Relaxed structures: V2Ru3

In V2Ru3, one V atom in 10 was replaced by Ti, Mn or Zr. All runs used one cell of 25 atoms, in which the atoms and the lattice relaxed.

V2Ru3 (I4/mmm), relaxed in r2SCAN+rVV10:
{"group": "I4/mmm", "cell": {"a": 2.975, "c": 15.204}, "sites": [["Ru", "2a", 0, 0, 0], ["Ru", "4e", 0, 0, 0.1865], ["V", "4e", 0, 0, 0.3975]]}

V2Ru3 (I4/mmm), relaxed in HSE06:
{"group": "I4/mmm", "cell": {"a": 2.968, "c": 15.212}, "sites": [["Ru", "2a", 0, 0, 0], ["Ru", "4e", 0, 0, 0.1848], ["V", "4e", 0, 0, 0.3972]]}

V2Ru3 (I4/mmm), relaxed in HISS:
{"group": "I4/mmm", "cell": {"a": 2.957, "c": 15.158}, "sites": [["Ru", "2a", 0, 0, 0], ["Ru", "4e", 0, 0, 0.1848], ["V", "4e", 0, 0, 0.3972]]}

Ti substituting for V in V2Ru3 (I4/mmm), 1 in 10, relaxed in r2SCAN:
{"group": "I4", "cell": {"a": 6.683, "c": 15.282}, "sites": [["Ru", "2a", 0, 0, 0.6139], ["Ru", "2a", 0, 0, 0.7998], ["Ru", "2a", 0, 0, 0.9866], ["Ru", "8c", 0.1004, 0.3014, 0.4862], ["Ru", "8c", 0.1008, 0.3019, 0.3007], ["Ru", "8c", 0.1029, 0.3047, 0.1124], ["Ti", "2a", 0, 0, 0.2003], ["V", "2a", 0, 0, 0.4044], ["V", "8c", 0.1, 0.3004, 0.6973], ["V", "8c", 0.1005, 0.2993, 0.9021]]}

Ti substituting for V in V2Ru3 (I4/mmm), 1 in 10, relaxed in PBEsol:
{"group": "I4", "cell": {"a": 6.642, "c": 15.205}, "sites": [["Ru", "2a", 0, 0, 0.6129], ["Ru", "2a", 0, 0, 0.7996], ["Ru", "2a", 0, 0, 0.9869], ["Ru", "8c", 0.1004, 0.3024, 0.4869], ["Ru", "8c", 0.1007, 0.3018, 0.3007], ["Ru", "8c", 0.1027, 0.3039, 0.112], ["Ti", "2a", 0, 0, 0.2009], ["V", "2a", 0, 0, 0.4048], ["V", "8c", 0.0996, 0.3004, 0.6975], ["V", "8c", 0.1012, 0.2992, 0.9017]]}

Ti substituting for V in V2Ru3 (I4/mmm), 1 in 10, relaxed in r2SCAN+rVV10:
{"group": "I4", "cell": {"a": 6.665, "c": 15.234}, "sites": [["Ru", "2a", 0, 0, 0.6134], ["Ru", "2a", 0, 0, 0.7997], ["Ru", "2a", 0, 0, 0.9869], ["Ru", "8c", 0.1004, 0.3014, 0.4865], ["Ru", "8c", 0.1008, 0.3019, 0.3007], ["Ru", "8c", 0.1028, 0.3043, 0.1121], ["Ti", "2a", 0, 0, 0.2003], ["V", "2a", 0, 0, 0.4044], ["V", "8c", 0.1, 0.3004, 0.6973], ["V", "8c", 0.1007, 0.2993, 0.9021]]}

Ti substituting for V in V2Ru3 (I4/mmm), 1 in 10, relaxed in HSE06:
{"group": "I4", "cell": {"a": 6.646, "c": 15.249}, "sites": [["Ru", "2a", 0, 0, 0.6157], ["Ru", "2a", 0, 0, 0.8001], ["Ru", "2a", 0, 0, 0.9858], ["Ru", "8c", 0.1005, 0.3009, 0.4848], ["Ru", "8c", 0.1008, 0.3021, 0.3007], ["Ru", "8c", 0.1029, 0.3056, 0.1134], ["Ti", "2a", 0, 0, 0.2002], ["V", "2a", 0, 0, 0.4044], ["V", "8c", 0.1003, 0.3004, 0.6971], ["V", "8c", 0.1005, 0.2994, 0.9024]]}

Ti substituting for V in V2Ru3 (I4/mmm), 1 in 10, relaxed in HISS:
{"group": "I4", "cell": {"a": 6.624, "c": 15.191}, "sites": [["Ru", "2a", 0, 0, 0.616], ["Ru", "2a", 0, 0, 0.8005], ["Ru", "2a", 0, 0, 0.9861], ["Ru", "8c", 0.1008, 0.3006, 0.4847], ["Ru", "8c", 0.1009, 0.3022, 0.3006], ["Ru", "8c", 0.1028, 0.3057, 0.1132], ["Ti", "2a", 0, 0, 0.1999], ["V", "2a", 0, 0, 0.4043], ["V", "8c", 0.1002, 0.3003, 0.6971], ["V", "8c", 0.1006, 0.2996, 0.9026]]}

Mn substituting for V in V2Ru3 (I4/mmm), 1 in 10, spin-polarized, relaxed in r2SCAN:
{"group": "I4", "cell": {"a": 6.663, "c": 15.268}, "sites": [["Mn", "2a", 0, 0, 0.6004], ["Ru", "2a", 0, 0, 0.0143], ["Ru", "2a", 0, 0, 0.2001], ["Ru", "2a", 0, 0, 0.3891], ["Ru", "8c", 0.0949, 0.2978, 0.8871], ["Ru", "8c", 0.1023, 0.3046, 0.7012], ["Ru", "8c", 0.1037, 0.3099, 0.5115], ["V", "2a", 0, 0, 0.7972], ["V", "8c", 0.0968, 0.2989, 0.3025], ["V", "8c", 0.1096, 0.3019, 0.0974]]}

Mn substituting for V in V2Ru3 (I4/mmm), 1 in 10, spin-polarized, relaxed in PBEsol:
{"group": "I4", "cell": {"a": 6.628, "c": 15.132}, "sites": [["Mn", "2a", 0, 0, 0.1949], ["Ru", "2a", 0, 0, 0.6157], ["Ru", "2a", 0, 0, 0.8018], ["Ru", "2a", 0, 0, 0.9936], ["Ru", "8c", 0.0918, 0.2851, 0.487], ["Ru", "8c", 0.1012, 0.3053, 0.3001], ["Ru", "8c", 0.102, 0.3148, 0.11], ["V", "2a", 0, 0, 0.3876], ["V", "8c", 0.0903, 0.2985, 0.9056], ["V", "8c", 0.1149, 0.3013, 0.6989]]}

Mn substituting for V in V2Ru3 (I4/mmm), 1 in 10, spin-polarized, relaxed in r2SCAN+rVV10:
{"group": "I4", "cell": {"a": 6.645, "c": 15.225}, "sites": [["Mn", "2a", 0, 0, 0.2002], ["Ru", "2a", 0, 0, 0.6142], ["Ru", "2a", 0, 0, 0.8002], ["Ru", "2a", 0, 0, 0.9896], ["Ru", "8c", 0.095, 0.2973, 0.4874], ["Ru", "8c", 0.1022, 0.3045, 0.301], ["Ru", "8c", 0.1034, 0.3096, 0.1112], ["V", "2a", 0, 0, 0.3969], ["V", "8c", 0.0966, 0.2989, 0.9026], ["V", "8c", 0.1096, 0.3018, 0.6975]]}

Mn substituting for V in V2Ru3 (I4/mmm), 1 in 10, spin-polarized, relaxed in HSE06:
{"group": "I4", "cell": {"a": 6.637, "c": 15.224}, "sites": [["Mn", "2a", 0, 0, 0.2003], ["Ru", "2a", 0, 0, 0.6146], ["Ru", "2a", 0, 0, 0.8003], ["Ru", "2a", 0, 0, 0.9888], ["Ru", "8c", 0.0959, 0.3004, 0.4866], ["Ru", "8c", 0.1025, 0.3054, 0.3017], ["Ru", "8c", 0.1048, 0.3124, 0.112], ["V", "2a", 0, 0, 0.3994], ["V", "8c", 0.0977, 0.2989, 0.9019], ["V", "8c", 0.1092, 0.3016, 0.6969]]}

Zr substituting for V in V2Ru3 (I4/mmm), 1 in 10, relaxed in r2SCAN:
{"group": "I4", "cell": {"a": 6.743, "c": 15.277}, "sites": [["Ru", "2a", 0, 0, 0.614], ["Ru", "2a", 0, 0, 0.8005], ["Ru", "2a", 0, 0, 0.9861], ["Ru", "8c", 0.1015, 0.3058, 0.3018], ["Ru", "8c", 0.1043, 0.3015, 0.4858], ["Ru", "8c", 0.111, 0.3212, 0.1102], ["V", "2a", 0, 0, 0.4056], ["V", "8c", 0.0994, 0.2996, 0.9032], ["V", "8c", 0.1002, 0.2976, 0.6987], ["Zr", "2a", 0, 0, 0.1946]]}

Zr substituting for V in V2Ru3 (I4/mmm), 1 in 10, relaxed in PBEsol:
{"group": "I4", "cell": {"a": 6.701, "c": 15.195}, "sites": [["Ru", "2a", 0, 0, 0.6135], ["Ru", "2a", 0, 0, 0.8009], ["Ru", "2a", 0, 0, 0.9875], ["Ru", "8c", 0.1012, 0.3054, 0.3017], ["Ru", "8c", 0.1042, 0.3002, 0.4861], ["Ru", "8c", 0.1107, 0.3227, 0.1096], ["V", "2a", 0, 0, 0.4041], ["V", "8c", 0.0984, 0.2996, 0.9032], ["V", "8c", 0.1017, 0.2972, 0.6995], ["Zr", "2a", 0, 0, 0.1936]]}

Zr substituting for V in V2Ru3 (I4/mmm), 1 in 10, relaxed in r2SCAN+rVV10:
{"group": "I4", "cell": {"a": 6.724, "c": 15.23}, "sites": [["Ru", "2a", 0, 0, 0.6135], ["Ru", "2a", 0, 0, 0.8005], ["Ru", "2a", 0, 0, 0.9867], ["Ru", "8c", 0.1016, 0.3058, 0.3018], ["Ru", "8c", 0.1043, 0.3016, 0.4861], ["Ru", "8c", 0.1105, 0.3208, 0.1099], ["V", "2a", 0, 0, 0.4057], ["V", "8c", 0.0996, 0.2996, 0.9031], ["V", "8c", 0.1002, 0.2976, 0.6988], ["Zr", "2a", 0, 0, 0.1947]]}

Zr substituting for V in V2Ru3 (I4/mmm), 1 in 10, relaxed in HSE06:
{"group": "I4", "cell": {"a": 6.707, "c": 15.239}, "sites": [["Ru", "2a", 0, 0, 0.6156], ["Ru", "2a", 0, 0, 0.8008], ["Ru", "2a", 0, 0, 0.985], ["Ru", "8c", 0.1015, 0.3057, 0.3016], ["Ru", "8c", 0.1027, 0.3001, 0.4845], ["Ru", "8c", 0.1102, 0.3232, 0.1112], ["V", "2a", 0, 0, 0.4044], ["V", "8c", 0.0984, 0.2997, 0.9039], ["V", "8c", 0.1009, 0.2972, 0.699], ["Zr", "2a", 0, 0, 0.1934]]}

Zr substituting for V in V2Ru3 (I4/mmm), 1 in 10, relaxed in HISS:
{"group": "I4", "cell": {"a": 6.686, "c": 15.177}, "sites": [["Ru", "2a", 0, 0, 0.0155], ["Ru", "2a", 0, 0, 0.2007], ["Ru", "2a", 0, 0, 0.3846], ["Ru", "8c", 0.1015, 0.3056, 0.7016], ["Ru", "8c", 0.1037, 0.2999, 0.8849], ["Ru", "8c", 0.1099, 0.3236, 0.511], ["V", "2a", 0, 0, 0.8042], ["V", "8c", 0.0985, 0.2996, 0.304], ["V", "8c", 0.1002, 0.2975, 0.0991], ["Zr", "2a", 0, 0, 0.5929]]}
